Relaxed structures: ScAuGe

A uniaxial stress strained ScAuGe along [11-20]. Positive strain is tensile. The atoms and the rest of the lattice relaxed, so that the only stress is the imposed one.

ScAuGe (P63mc), relaxed in MS-PBEl (VASP):
{"group": "P6_3mc", "cell": {"a": 4.334, "c": 6.852}, "sites": [["Au", "2b", "1/3", "2/3", 0.1991], ["Ge", "2b", "1/3", "2/3", 0.7965], ["Sc", "2a", 0, 0, 0.5]]}

ScAuGe (P63mc), relaxed in HSE06 (our DFT code):
{"group": "P6_3mc", "cell": {"a": 4.33, "c": 6.877}, "sites": [["Au", "2b", "1/3", "2/3", 0.1968], ["Ge", "2b", "1/3", "2/3", 0.7982], ["Sc", "2a", 0, 0, 0.0006]]}

ScAuGe (P63mc), relaxed in rev-vdW-DF2 (CP2K):
{"group": "P6_3mc", "cell": {"a": 4.351, "c": 6.876}, "sites": [["Au", "2b", "1/3", "2/3", 0.1959], ["Ge", "2b", "1/3", "2/3", 0.7975], ["Sc", "2a", 0, 0, 0.0022]]}

ScAuGe (P63mc), -1% uniaxial strain along [11-20], relaxed in PBEsol (our DFT code):
{"group": "Cmc2_1", "cell": {"a": 4.267, "b": 7.507, "c": 6.799}, "sites": [["Au", "4a", 0, 0.3342, 0.3018], ["Ge", "4a", 0, 0.3344, 0.7034], ["Sc", "4a", 0, 0.0028, 0.4993]]}

ScAuGe (P63mc), -1% uniaxial strain along [11-20], relaxed in r2SCAN (our DFT code):
{"group": "Cmc2_1", "cell": {"a": 4.28, "b": 7.53, "c": 6.927}, "sites": [["Au", "4a", 0, 0.3343, 0.3042], ["Ge", "4a", 0, 0.3343, 0.7009], ["Sc", "4a", 0, 0.003, 0.4993]]}

ScAuGe (P63mc), -1% uniaxial strain along [11-20], relaxed in MS-PBEl (VASP):
{"group": "Cmc2_1", "cell": {"a": 4.292, "b": 7.538, "c": 6.91}, "sites": [["Au", "4a", 0, 0.3346, 0.3017], ["Ge", "4a", 0, 0.3336, 0.7011], ["Sc", "4a", 0, 0.0029, 0.5016]]}

ScAuGe (P63mc), -1% uniaxial strain along [11-20], relaxed in HSE06 (our DFT code):
{"group": "Cmc2_1", "cell": {"a": 4.286, "b": 7.539, "c": 6.889}, "sites": [["Au", "4a", 0, 0.3342, 0.3032], ["Ge", "4a", 0, 0.3343, 0.7016], ["Sc", "4a", 0, 0.0026, 0.4996]]}

ScAuGe (P63mc), -0.5% uniaxial strain along [11-20], relaxed in PBEsol (our DFT code):
{"group": "Cmc2_1", "cell": {"a": 4.289, "b": 7.486, "c": 6.793}, "sites": [["Au", "4a", 0, 0.3338, 0.3017], ["Ge", "4a", 0, 0.3339, 0.7035], ["Sc", "4a", 0, 0.0014, 0.4991]]}

ScAuGe (P63mc), -0.5% uniaxial strain along [11-20], relaxed in r2SCAN (our DFT code):
{"group": "Cmc2_1", "cell": {"a": 4.302, "b": 7.509, "c": 6.921}, "sites": [["Au", "4a", 0, 0.3338, 0.3042], ["Ge", "4a", 0, 0.3338, 0.701], ["Sc", "4a", 0, 0.0015, 0.4992]]}

ScAuGe (P63mc), -0.5% uniaxial strain along [11-20], relaxed in MS-PBEl (VASP):
{"group": "Cmc2_1", "cell": {"a": 4.313, "b": 7.519, "c": 6.903}, "sites": [["Au", "4a", 0, 0.3339, 0.302], ["Ge", "4a", 0, 0.3334, 0.7013], ["Sc", "4a", 0, 0.0013, 0.5011]]}

ScAuGe (P63mc), -0.5% uniaxial strain along [11-20], relaxed in HSE06 (our DFT code):
{"group": "Cmc2_1", "cell": {"a": 4.308, "b": 7.518, "c": 6.883}, "sites": [["Au", "4a", 0, 0.3337, 0.3031], ["Ge", "4a", 0, 0.3338, 0.7017], ["Sc", "4a", 0, 0.0013, 0.4995]]}

ScAuGe (P63mc), +0.5% uniaxial strain along [11-20], relaxed in PBEsol (our DFT code):
{"group": "Cmc2_1", "cell": {"a": 4.332, "b": 7.445, "c": 6.781}, "sites": [["Au", "4a", 0, 0.3329, 0.8017], ["Ge", "4a", 0, 0.3328, 0.2038], ["Sc", "4a", 0, 0.0013, 0.4989]]}

ScAuGe (P63mc), +0.5% uniaxial strain along [11-20], relaxed in r2SCAN (our DFT code):
{"group": "Cmc2_1", "cell": {"a": 4.345, "b": 7.468, "c": 6.909}, "sites": [["Au", "4a", 0, 0.3328, 0.8043], ["Ge", "4a", 0, 0.3329, 0.2012], ["Sc", "4a", 0, 0.0014, 0.4989]]}

ScAuGe (P63mc), +0.5% uniaxial strain along [11-20], relaxed in MS-PBEl (VASP):
{"group": "Cmc2_1", "cell": {"a": 4.357, "b": 7.487, "c": 6.883}, "sites": [["Au", "4a", 0, 0.3326, 0.8021], ["Ge", "4a", 0, 0.3334, 0.2017], ["Sc", "4a", 0, 0.0012, 0.5006]]}

ScAuGe (P63mc), +0.5% uniaxial strain along [11-20], relaxed in HSE06 (our DFT code):
{"group": "Cmc2_1", "cell": {"a": 4.351, "b": 7.48, "c": 6.872}, "sites": [["Au", "4a", 0, 0.3329, 0.8032], ["Ge", "4a", 0, 0.3328, 0.2019], ["Sc", "4a", 0, 0.0013, 0.4993]]}

ScAuGe (P63mc), +1% uniaxial strain along [11-20], relaxed in PBEsol (our DFT code):
{"group": "Cmc2_1", "cell": {"a": 4.353, "b": 7.426, "c": 6.775}, "sites": [["Au", "4a", 0, 0.3325, 0.8018], ["Ge", "4a", 0, 0.3323, 0.2039], ["Sc", "4a", 0, 0.0026, 0.4988]]}

ScAuGe (P63mc), +1% uniaxial strain along [11-20], relaxed in LDA (VASP):
{"group": "Cmc2_1", "cell": {"a": 4.324, "b": 7.376, "c": 6.722}, "sites": [["Au", "4a", 0, 0.3325, 0.8024], ["Ge", "4a", 0, 0.3323, 0.2036], ["Sc", "4a", 0, 0.0027, 0.4984]]}

ScAuGe (P63mc), +1% uniaxial strain along [11-20], relaxed in r2SCAN (our DFT code):
{"group": "Cmc2_1", "cell": {"a": 4.367, "b": 7.449, "c": 6.904}, "sites": [["Au", "4a", 0, 0.3324, 0.8043], ["Ge", "4a", 0, 0.3324, 0.2013], ["Sc", "4a", 0, 0.0028, 0.4988]]}

ScAuGe (P63mc), +1% uniaxial strain along [11-20], relaxed in MS-PBEl (VASP):
{"group": "Cmc2_1", "cell": {"a": 4.378, "b": 7.475, "c": 6.843}, "sites": [["Au", "4a", 0, 0.3326, 0.8016], ["Ge", "4a", 0, 0.3328, 0.203], ["Sc", "4a", 0, 0.0018, 0.4997]]}

ScAuGe (P63mc), +1% uniaxial strain along [11-20], relaxed in HSE06 (our DFT code):
{"group": "Cmc2_1", "cell": {"a": 4.373, "b": 7.461, "c": 6.867}, "sites": [["Au", "4a", 0, 0.3326, 0.8032], ["Ge", "4a", 0, 0.3323, 0.202], ["Sc", "4a", 0, 0.0025, 0.4992]]}

ScAuGe (P63mc), +1% uniaxial strain along [11-20], relaxed in rev-vdW-DF2 (CP2K):
{"group": "Cmc2_1", "cell": {"a": 4.395, "b": 7.496, "c": 6.865}, "sites": [["Au", "4a", 0, 0.3325, 0.8041], ["Ge", "4a", 0, 0.3324, 0.2027], ["Sc", "4a", 0, 0.0025, 0.4976]]}

ScAuGe (P63mc), +1% uniaxial strain along [11-20], other dimensions held, relaxed in PBEsol (our DFT code):
{"group": "Cmc2_1", "cell": {"a": 4.353, "b": 7.465, "c": 6.787}, "sites": [["Au", "4a", 0, 0.3328, 0.8021], ["Ge", "4a", 0, 0.3327, 0.2038], ["Sc", "4a", 0, 0.0017, 0.4985]]}

ScAuGe (P63mc), +1% uniaxial strain along [11-20], other dimensions held, relaxed in r2SCAN (our DFT code):
{"group": "Cmc2_1", "cell": {"a": 4.367, "b": 7.489, "c": 6.915}, "sites": [["Au", "4a", 0, 0.3327, 0.8047], ["Ge", "4a", 0, 0.3327, 0.2012], ["Sc", "4a", 0, 0.0019, 0.4985]]}

ScAuGe (P63mc), +1% uniaxial strain along [11-20], other dimensions held, relaxed in MS-PBEl (VASP):
{"group": "Cmc2_1", "cell": {"a": 4.378, "b": 7.508, "c": 6.838}, "sites": [["Au", "4a", 0, 0.3328, 0.8024], ["Ge", "4a", 0, 0.3331, 0.2018], ["Sc", "4a", 0, 0.0015, 0.5003]]}

ScAuGe (P63mc), +1% uniaxial strain along [11-20], other dimensions held, relaxed in HSE06 (our DFT code):
{"group": "Cmc2_1", "cell": {"a": 4.373, "b": 7.499, "c": 6.878}, "sites": [["Au", "4a", 0, 0.3328, 0.8035], ["Ge", "4a", 0, 0.3327, 0.2019], ["Sc", "4a", 0, 0.0016, 0.4989]]}
